Relaxed structures: Ca3Au2Ga7

In Ca3Au2Ga7, one Ca atom in 9 (16-fold site) was replaced by Sc, Y or Hf. All runs used one cell of 36 atoms, in which the atoms and the lattice relaxed.

Ca3Au2Ga7 (C2/m), relaxed in PBEsol:
{"group": "C2/m", "cell": {"a": 9.592, "b": 5.536, "c": 9.293, "beta": 110.02}, "sites": [["Au", "4i", 0.1627, 0.5, 0.9873], ["Ca", "2a", 0, 0, 0], ["Ca", "4i", 0.1434, 0, 0.43], ["Ga", "2d", 0, 0.5, 0.5], ["Ga", "4i", 0.0887, 0.5, 0.2489], ["Ga", "8j", 0.1694, 0.2411, 0.7507]]}

Ca3Au2Ga7 (C2/m), relaxed in HSE06:
{"group": "C2/m", "cell": {"a": 9.727, "b": 5.616, "c": 9.391, "beta": 110.11}, "sites": [["Au", "4i", 0.1624, 0.5, 0.9867], ["Ca", "2a", 0, 0, 0], ["Ca", "4i", 0.1435, 0, 0.4302], ["Ga", "2d", 0, 0.5, 0.5], ["Ga", "4i", 0.0883, 0.5, 0.2478], ["Ga", "8j", 0.1697, 0.241, 0.752]]}

Sc substituting for Ca (16-fold site) in Ca3Au2Ga7 (C2/m), 1 in 9, relaxed in PBEsol:
36
Lattice="0 3.1747 -8.6816 8.2616 -4.7727 -0.0041 -8.2616 -4.7727 -0.0041" pbc="T T T"
Ca 0 -6.38 -8.66
Au -5.479 -3.204 -8.564
Au 0 -3.158 -8.596
Au 5.479 -3.204 -8.564
Ga -1.375 -4.062 -6.506
Ga 1.375 -4.062 -6.506
Ga -4.058 -4.021 -6.508
Ga 4.058 -4.021 -6.508
Ga -5.581 -1.551 -6.496
Ga 5.581 -1.551 -6.496
Ga 0 -1.521 -6.52
Ga -1.304 0.826 -6.494
Ga 1.304 0.826 -6.494
Sc 0 -6.373 -4.975
Ca -2.755 -1.595 -4.954
Ca 2.755 -1.595 -4.954
Ga -5.534 -3.171 -4.339
Ga 0 -3.213 -4.348
Ga 5.534 -3.171 -4.339
Ca -2.759 -4.773 -3.743
Ca 2.759 -4.773 -3.743
Ca 0 -0.012 -3.738
Ga -1.315 -7.129 -2.216
Ga 1.315 -7.129 -2.216
Ga -5.525 -4.83 -2.167
Ga 0 -4.838 -2.215
Ga 5.525 -4.83 -2.167
Ga -4.096 -2.353 -2.173
Ga -1.433 -2.375 -2.171
Ga 1.433 -2.375 -2.171
Ga 4.096 -2.353 -2.173
Au -5.528 -3.173 -0.111
Au 0 -3.184 -0.113
Au 5.528 -3.173 -0.111
Ca -2.762 -4.766 -0.017
Ca 2.762 -4.766 -0.017

Sc substituting for Ca (16-fold site) in Ca3Au2Ga7 (C2/m), 1 in 9, relaxed in r2SCAN:
36
Lattice="0 3.1933 -8.7364 8.3111 -4.8006 -0.0041 -8.3111 -4.8006 -0.0041" pbc="T T T"
Ca 0 3.184 -8.711
Au -5.505 -3.227 -8.604
Au 0 -3.167 -8.641
Au 5.505 -3.227 -8.604
Ga -1.383 -4.088 -6.55
Ga 1.383 -4.088 -6.55
Ga -4.075 -4.05 -6.551
Ga 4.075 -4.05 -6.551
Ga 0 -1.52 -6.566
Ga -5.618 -1.559 -6.537
Ga 5.618 -1.559 -6.537
Ga -1.31 0.833 -6.536
Ga 1.31 0.833 -6.536
Sc 0 -6.411 -5.019
Ca -2.772 -1.604 -4.99
Ca 2.772 -1.604 -4.99
Ga -5.567 -3.19 -4.364
Ga 0 -3.233 -4.376
Ga 5.567 -3.19 -4.364
Ca -2.776 -4.801 -3.763
Ca 2.776 -4.801 -3.763
Ca 0 -0.014 -3.758
Ga -1.318 -7.169 -2.228
Ga 1.318 -7.169 -2.228
Ga -5.559 -4.863 -2.177
Ga 0 -4.869 -2.228
Ga 5.559 -4.863 -2.177
Ga -4.118 -2.366 -2.182
Ga -1.446 -2.387 -2.182
Ga 1.446 -2.387 -2.182
Ga 4.118 -2.366 -2.182
Au -5.562 -3.193 -0.12
Au 0 -3.196 -0.124
Au 5.562 -3.193 -0.12
Ca -2.779 -4.793 -0.019
Ca 2.779 -4.793 -0.019

Sc substituting for Ca (16-fold site) in Ca3Au2Ga7 (C2/m), 1 in 9, relaxed in HSE06:
36
Lattice="0 3.2177 -8.7631 8.3754 -4.8369 -0.0039 -8.3754 -4.8369 -0.0039" pbc="T T T"
Au 0 -3.188 -8.674
Ca 0 3.208 -8.741
Au -5.545 -3.248 -8.637
Au 5.545 -3.248 -8.637
Ga -4.109 -4.078 -6.576
Ga -1.389 -4.121 -6.577
Ga 1.389 -4.121 -6.577
Ga 4.109 -4.078 -6.576
Ga -5.667 -1.574 -6.563
Ga 5.667 -1.574 -6.563
Ga 0 -1.534 -6.59
Ga -1.321 0.844 -6.566
Ga 1.321 0.844 -6.566
Sc 0 -6.462 -5.028
Ca -2.793 -1.617 -4.999
Ca 2.793 -1.617 -4.999
Ga 0 -3.254 -4.39
Ga -5.608 -3.217 -4.375
Ga 5.608 -3.217 -4.375
Ca -2.797 -4.837 -3.777
Ca 2.797 -4.837 -3.777
Ca 0 -0.015 -3.775
Ga -1.329 -7.229 -2.229
Ga 1.329 -7.229 -2.229
Ga -5.606 -4.895 -2.176
Ga 0 -4.905 -2.23
Ga 5.606 -4.895 -2.176
Ga -4.15 -2.384 -2.183
Ga -1.455 -2.408 -2.183
Ga 1.455 -2.408 -2.183
Ga 4.15 -2.384 -2.183
Au -5.601 -3.21 -0.115
Au 0 -3.228 -0.121
Au 5.601 -3.21 -0.115
Ca -2.801 -4.826 -0.015
Ca 2.801 -4.826 -0.015

Y substituting for Ca (16-fold site) in Ca3Au2Ga7 (C2/m), 1 in 9, relaxed in PBEsol:
36
Lattice="0 3.1854 -8.7063 8.2872 -4.7884 -0.0039 -8.2872 -4.7884 -0.0039" pbc="T T T"
Ca -2.771 -1.597 -8.702
Ca 2.771 -1.597 -8.702
Ca 0 3.176 -8.693
Au -5.5 -3.213 -8.598
Au 0 -3.172 -8.619
Au 5.5 -3.213 -8.598
Ga -1.401 -4.05 -6.539
Ga 1.401 -4.05 -6.539
Ga -4.082 -4.027 -6.533
Ga 4.082 -4.027 -6.533
Ga -5.563 -1.549 -6.536
Ga 0 -1.537 -6.539
Ga 5.563 -1.549 -6.536
Ga -1.319 0.798 -6.533
Ga 1.319 0.798 -6.533
Y 0 -6.39 -4.967
Ca -2.764 -1.6 -4.968
Ca 2.764 -1.6 -4.968
Ga 0 -3.214 -4.355
Ga -5.542 -3.187 -4.35
Ga 5.542 -3.187 -4.35
Ca -2.792 -4.775 -3.742
Ca 2.792 -4.775 -3.742
Ca 0 -0.039 -3.742
Ga -1.324 -7.155 -2.199
Ga 1.324 -7.155 -2.199
Ga -5.545 -4.848 -2.171
Ga 0 -4.848 -2.2
Ga 5.545 -4.848 -2.171
Ga -4.108 -2.356 -2.178
Ga -1.442 -2.387 -2.173
Ga 1.442 -2.387 -2.173
Ga 4.108 -2.356 -2.178
Au -5.539 -3.184 -0.118
Au 0 -3.197 -0.12
Au 5.539 -3.184 -0.118

Y substituting for Ca (16-fold site) in Ca3Au2Ga7 (C2/m), 1 in 9, relaxed in r2SCAN:
36
Lattice="0 3.2048 -8.7639 8.3384 -4.8175 -0.0039 -8.3384 -4.8175 -0.0039" pbc="T T T"
Ca -2.787 -1.606 -8.761
Ca 2.787 -1.606 -8.761
Ca 0 3.196 -8.757
Au 0 -3.186 -8.666
Au -5.53 -3.235 -8.642
Au 5.53 -3.235 -8.642
Ga -4.102 -4.055 -6.578
Ga -1.413 -4.074 -6.586
Ga 1.413 -4.074 -6.586
Ga 4.102 -4.055 -6.578
Ga -5.596 -1.556 -6.581
Ga 5.596 -1.556 -6.581
Ga 0 -1.541 -6.586
Ga -1.325 0.8 -6.579
Ga 1.325 0.8 -6.579
Y 0 -6.43 -5.007
Ca -2.781 -1.61 -5.005
Ca 2.781 -1.61 -5.005
Ga -5.575 -3.207 -4.376
Ga 0 -3.232 -4.384
Ga 5.575 -3.207 -4.376
Ca -2.809 -4.804 -3.762
Ca 2.809 -4.804 -3.762
Ca 0 -0.04 -3.762
Ga -1.329 -7.196 -2.21
Ga 1.329 -7.196 -2.21
Ga -5.579 -4.883 -2.182
Ga 0 -4.879 -2.211
Ga 5.579 -4.883 -2.182
Ga -4.131 -2.368 -2.188
Ga -1.456 -2.4 -2.185
Ga 1.456 -2.4 -2.185
Ga 4.131 -2.368 -2.188
Au -5.574 -3.206 -0.129
Au 0 -3.209 -0.132
Au 5.574 -3.206 -0.129

Y substituting for Ca (16-fold site) in Ca3Au2Ga7 (C2/m), 1 in 9, relaxed in HSE06:
36
Lattice="0 3.2289 -8.7921 8.402 -4.8534 -0.0038 -8.402 -4.8534 -0.0038" pbc="T T T"
Ca -2.81 -1.617 -8.788
Ca 2.81 -1.617 -8.788
Ca 0 3.218 -8.786
Au -5.57 -3.257 -8.677
Au 5.57 -3.257 -8.677
Au 0 -3.211 -8.699
Ga -4.134 -4.082 -6.607
Ga -1.418 -4.108 -6.611
Ga 1.418 -4.108 -6.611
Ga 4.134 -4.082 -6.607
Ga -5.646 -1.571 -6.608
Ga 0 -1.554 -6.614
Ga 5.646 -1.571 -6.608
Ga -1.336 0.814 -6.608
Ga 1.336 0.814 -6.608
Y 0 -6.479 -5.018
Ca -2.802 -1.621 -5.016
Ca 2.802 -1.621 -5.016
Ga 0 -3.257 -4.397
Ga -5.617 -3.23 -4.39
Ga 5.617 -3.23 -4.39
Ca -2.831 -4.839 -3.777
Ca 2.831 -4.839 -3.777
Ca 0 -0.041 -3.78
Ga -1.341 -7.253 -2.211
Ga 1.341 -7.253 -2.211
Ga -5.624 -4.915 -2.183
Ga 0 -4.915 -2.213
Ga 5.624 -4.915 -2.183
Ga -4.165 -2.387 -2.188
Ga -1.464 -2.42 -2.185
Ga 1.464 -2.42 -2.185
Ga 4.165 -2.387 -2.188
Au -5.617 -3.227 -0.124
Au 0 -3.241 -0.127
Au 5.617 -3.227 -0.124

Hf substituting for Ca (16-fold site) in Ca3Au2Ga7 (C2/m), 1 in 9, relaxed in PBEsol:
36
Lattice="0 3.1757 -8.6601 8.2442 -4.764 -0.0002 -8.2442 -4.764 -0.0002" pbc="T T T"
Au 0 -3.141 -8.583
Ca 0 3.156 -8.621
Au -5.455 -3.198 -8.528
Au 5.455 -3.198 -8.528
Ga -1.363 -4.06 -6.482
Ga 1.363 -4.06 -6.482
Ga -4.044 -4.014 -6.472
Ga 4.044 -4.014 -6.472
Ga -5.589 -1.544 -6.466
Ga 0 -1.512 -6.496
Ga 5.589 -1.544 -6.466
Ga -1.295 0.839 -6.468
Ga 1.295 0.839 -6.468
Hf 0 -6.357 -4.959
Ca -2.749 -1.587 -4.938
Ca 2.749 -1.587 -4.938
Ga -5.536 -3.155 -4.321
Ga 0 -3.215 -4.335
Ga 5.536 -3.155 -4.321
Ca -2.766 -4.752 -3.732
Ca 2.766 -4.752 -3.732
Ca 0 -0.022 -3.729
Ga -1.31 -7.109 -2.22
Ga 1.31 -7.109 -2.22
Ga -5.533 -4.819 -2.158
Ga 0 -4.831 -2.229
Ga 5.533 -4.819 -2.158
Ga -1.439 -2.378 -2.165
Ga 1.439 -2.378 -2.165
Ga -4.099 -2.326 -2.169
Ga 4.099 -2.326 -2.169
Au -5.515 -3.169 -0.104
Au 0 -3.187 -0.112
Au 5.515 -3.169 -0.104
Ca -2.761 -4.754 -0.024
Ca 2.761 -4.754 -0.024

Hf substituting for Ca (16-fold site) in Ca3Au2Ga7 (C2/m), 1 in 9, relaxed in r2SCAN:
36
Lattice="0 3.1954 -8.7136 8.293 -4.7924 0.0002 -8.293 -4.7924 0.0002" pbc="T T T"
Ca 0 3.176 -8.681
Au -5.476 -3.22 -8.565
Au 5.476 -3.22 -8.565
Au 0 -3.149 -8.628
Ga -1.37 -4.086 -6.525
Ga 1.37 -4.086 -6.525
Ga -4.06 -4.044 -6.514
Ga 4.06 -4.044 -6.514
Ga -5.629 -1.552 -6.503
Ga 5.629 -1.552 -6.503
Ga 0 -1.511 -6.541
Ga -1.301 0.848 -6.509
Ga 1.301 0.848 -6.509
Hf 0 -6.396 -5.005
Ca -2.765 -1.597 -4.974
Ca 2.765 -1.597 -4.974
Ga 0 -3.236 -4.363
Ga -5.569 -3.174 -4.343
Ga 5.569 -3.174 -4.343
Ca -2.783 -4.78 -3.75
Ca 2.783 -4.78 -3.75
Ca 0 -0.023 -3.748
Ga -1.314 -7.148 -2.232
Ga 1.314 -7.148 -2.232
Ga -5.569 -4.853 -2.167
Ga 0 -4.861 -2.241
Ga 5.569 -4.853 -2.167
Ga -1.453 -2.393 -2.175
Ga 1.453 -2.393 -2.175
Ga -4.122 -2.336 -2.176
Ga 4.122 -2.336 -2.176
Au -5.549 -3.194 -0.112
Au 0 -3.194 -0.12
Au 5.549 -3.194 -0.112
Ca -2.775 -4.782 -0.03
Ca 2.775 -4.782 -0.03

Hf substituting for Ca (16-fold site) in Ca3Au2Ga7 (C2/m), 1 in 9, relaxed in HSE06:
36
Lattice="0 3.2214 -8.7406 8.3535 -4.8287 0.0012 -8.3535 -4.8287 0.0012" pbc="T T T"
Au 0 -3.171 -8.658
Ca 0 3.197 -8.713
Au -5.515 -3.243 -8.595
Au 5.515 -3.243 -8.595
Ga 0 -1.523 -6.564
Ga -4.092 -4.073 -6.537
Ga -1.377 -4.117 -6.549
Ga 1.377 -4.117 -6.549
Ga 4.092 -4.073 -6.537
Ga -5.675 -1.566 -6.528
Ga 5.675 -1.566 -6.528
Ga -1.311 0.857 -6.536
Ga 1.311 0.857 -6.536
Hf 0 -6.446 -5.018
Ca -2.785 -1.609 -4.988
Ca 2.785 -1.609 -4.988
Ga 0 -3.25 -4.374
Ga -5.606 -3.201 -4.353
Ga 5.606 -3.201 -4.353
Ca -2.804 -4.813 -3.762
Ca 2.804 -4.813 -3.762
Ca 0 -0.022 -3.76
Ga -1.326 -7.2 -2.228
Ga 1.326 -7.2 -2.228
Ga -5.614 -4.887 -2.167
Ga 0 -4.892 -2.244
Ga 5.614 -4.887 -2.167
Ga -1.464 -2.414 -2.175
Ga 1.464 -2.414 -2.175
Ga -4.156 -2.348 -2.177
Ga 4.156 -2.348 -2.177
Au -5.589 -3.215 -0.107
Au 0 -3.229 -0.117
Au 5.589 -3.215 -0.107
Ca -2.798 -4.818 -0.033
Ca 2.798 -4.818 -0.033
